Trigonal VZr3SSe7 from first principles

VZr3SSe7 was modelled from HfZr3SSe7 (P3m1; itself made from ZrSe2 by substitution) by replacing Hf by V.

The geometry is from PBE+D3(BJ) (420 eV cutoff) under symmetry constraints.

Computing times, on virtual CPUs of a shared Intel Xeon (Granite Rapids) server
Method | k-points | One run
PBE+D3(BJ) | 10×10×1 | 2.6 min on 2 CPUs
One run is the wall time to compute the 12-atom cell from scratch, at fixed geometry with those k-points, plus any analysis of its bands, orbitals and charges, which differs between methods.

A machine-learned potential finds that this structure, once disturbed, distorts and gains at least 6 meV per atom. The density of states is a broadened average over interpolated bands, and can be 20% or more from the value at the Fermi level itself. The formation energy's elemental references include the S8 molecule. Bulk VZr3SSe7 was computed with parallel spins. At its relaxed geometry under PBE+D3(BJ), the lower of two antiparallel starts ends within 15 meV per magnetic atom, so the true order is left open.

The crystal is trigonal, P3m1 (No. 156), with a = 3.645 Å, c = 23.512 Å. Its sites are S 1b (1/3, 2/3, 0.0594); Se 1c (2/3, 1/3, 0.1780), 1c (2/3, 1/3, 0.4360), 1b (1/3, 2/3, 0.3174), 1c (2/3, 1/3, 0.6909), 1b (1/3, 2/3, 0.5755), 1c (2/3, 1/3, 0.9277), 1b (1/3, 2/3, 0.8119); Zr 1a (0, 0, 0.9986), 1a (0, 0, 0.2476), 1a (0, 0, 0.5056); V 1a (0, 0, 0.7514).

Property | PBE+D3(BJ)
Formation energy (eV/atom) | −1.184
Spin moment per atom (μB) | 0.09
Volume per atom (Å³) | 22.55
Density of states within 0.4 eV of E_F (states/eV per atom) | 0.33

It has no band gap in PBE+D3(BJ), and the states at the Fermi level are mainly V d and Se p.